Relaxed structures: HgSe

Biaxial strain was applied to HgSe in the (100) plane. Positive strain is tensile. The atoms and the rest of the lattice relaxed, so that the only stress is the imposed one.

HgSe (Pnma), relaxed in HSE06+D3(BJ) (our DFT code):
{"group": "Pnma", "cell": {"a": 8.207, "b": 4.136, "c": 6.231}, "sites": [["Hg", "4c", 0.2119, 0.25, 0.0768], ["Se", "4c", 0.0842, 0.75, 0.2674]]}

HgSe (Pnma), relaxed in LDA (SIESTA):
{"group": "Pnma", "cell": {"a": 7.872, "b": 4.061, "c": 6.256}, "sites": [["Hg", "4c", 0.2241, 0.25, 0.078], ["Se", "4c", 0.0673, 0.75, 0.2604]]}

HgSe (Pnma), -0.75% biaxial strain in the (100) plane, relaxed in r2SCAN+D3(BJ) (our DFT code):
{"group": "Pnma", "cell": {"a": 8.475, "b": 4.131, "c": 6.273}, "sites": [["Hg", "4c", 0.2134, 0.25, 0.0672], ["Se", "4c", 0.0862, 0.75, 0.2614]]}

HgSe (Pnma), -0.75% biaxial strain in the (100) plane, relaxed in rVV10 (our DFT code):
{"group": "Pnma", "cell": {"a": 8.546, "b": 4.224, "c": 6.364}, "sites": [["Hg", "4c", 0.2104, 0.25, 0.0741], ["Se", "4c", 0.0812, 0.75, 0.2702]]}

HgSe (Pnma), -0.75% biaxial strain in the (100) plane, relaxed in HSE06+D3(BJ) (our DFT code):
{"group": "Pnma", "cell": {"a": 8.27, "b": 4.105, "c": 6.182}, "sites": [["Hg", "4c", 0.2118, 0.25, 0.0751], ["Se", "4c", 0.0826, 0.75, 0.2682]]}

HgSe (Pnma), -0.75% biaxial strain in the (100) plane, relaxed in LDA (SIESTA):
{"group": "Pnma", "cell": {"a": 7.936, "b": 4.029, "c": 6.209}, "sites": [["Hg", "4c", 0.2246, 0.25, 0.0769], ["Se", "4c", 0.0662, 0.75, 0.2603]]}

HgSe (Pnma), -1.5% biaxial strain in the (100) plane, relaxed in r2SCAN+D3(BJ) (our DFT code):
{"group": "Pnma", "cell": {"a": 8.549, "b": 4.1, "c": 6.225}, "sites": [["Hg", "4c", 0.2134, 0.25, 0.0652], ["Se", "4c", 0.085, 0.75, 0.2617]]}

HgSe (Pnma), -1.5% biaxial strain in the (100) plane, relaxed in rVV10 (our DFT code):
{"group": "Pnma", "cell": {"a": 8.635, "b": 4.192, "c": 6.316}, "sites": [["Hg", "4c", 0.2099, 0.25, 0.0714], ["Se", "4c", 0.0805, 0.75, 0.2705]]}

HgSe (Pnma), -1.5% biaxial strain in the (100) plane, relaxed in HSE06+D3(BJ) (our DFT code):
{"group": "Pnma", "cell": {"a": 8.341, "b": 4.074, "c": 6.135}, "sites": [["Hg", "4c", 0.2117, 0.25, 0.0726], ["Se", "4c", 0.0816, 0.75, 0.268]]}

HgSe (Pnma), -1.5% biaxial strain in the (100) plane, relaxed in LDA (SIESTA):
{"group": "Pnma", "cell": {"a": 8.004, "b": 3.998, "c": 6.162}, "sites": [["Hg", "4c", 0.2249, 0.25, 0.0756], ["Se", "4c", 0.0653, 0.75, 0.2602]]}

HgSe (Pnma), -2.25% biaxial strain in the (100) plane, relaxed in r2SCAN+D3(BJ) (our DFT code):
{"group": "Pnma", "cell": {"a": 8.63, "b": 4.069, "c": 6.178}, "sites": [["Hg", "4c", 0.2134, 0.25, 0.0629], ["Se", "4c", 0.0841, 0.75, 0.2618]]}

HgSe (Pnma), -2.25% biaxial strain in the (100) plane, relaxed in rVV10 (our DFT code):
{"group": "Pnma", "cell": {"a": 8.728, "b": 4.16, "c": 6.268}, "sites": [["Hg", "4c", 0.2094, 0.25, 0.0685], ["Se", "4c", 0.0799, 0.75, 0.2708]]}

HgSe (Pnma), -2.25% biaxial strain in the (100) plane, relaxed in HSE06+D3(BJ) (our DFT code):
{"group": "Pnma", "cell": {"a": 8.416, "b": 4.043, "c": 6.089}, "sites": [["Hg", "4c", 0.2115, 0.25, 0.0702], ["Se", "4c", 0.0806, 0.75, 0.2681]]}

HgSe (Pnma), -2.25% biaxial strain in the (100) plane, relaxed in LDA (SIESTA):
{"group": "Pnma", "cell": {"a": 8.088, "b": 3.968, "c": 6.115}, "sites": [["Hg", "4c", 0.2242, 0.25, 0.0732], ["Se", "4c", 0.0648, 0.75, 0.2605]]}

HgSe (Pnma), -2.25% biaxial strain in the (100) plane, other dimensions held, relaxed in r2SCAN+D3(BJ) (our DFT code):
{"group": "Pnma", "cell": {"a": 8.409, "b": 4.069, "c": 6.178}, "sites": [["Hg", "4c", 0.2143, 0.25, 0.0691], ["Se", "4c", 0.0804, 0.75, 0.2651]]}

HgSe (Pnma), -2.25% biaxial strain in the (100) plane, other dimensions held, relaxed in rVV10 (our DFT code):
{"group": "Pnma", "cell": {"a": 8.468, "b": 4.16, "c": 6.268}, "sites": [["Hg", "4c", 0.211, 0.25, 0.0755], ["Se", "4c", 0.0756, 0.75, 0.2736]]}

HgSe (Pnma), -2.25% biaxial strain in the (100) plane, other dimensions held, relaxed in HSE06+D3(BJ) (our DFT code):
{"group": "Pnma", "cell": {"a": 8.21, "b": 4.043, "c": 6.089}, "sites": [["Hg", "4c", 0.2124, 0.25, 0.0758], ["Se", "4c", 0.0771, 0.75, 0.2709]]}

HgSe (Pnma), -2.25% biaxial strain in the (100) plane, other dimensions held, relaxed in LDA (SIESTA):
{"group": "Pnma", "cell": {"a": 7.876, "b": 3.968, "c": 6.115}, "sites": [["Hg", "4c", 0.233, 0.25, 0.0832], ["Se", "4c", 0.0606, 0.75, 0.2586]]}
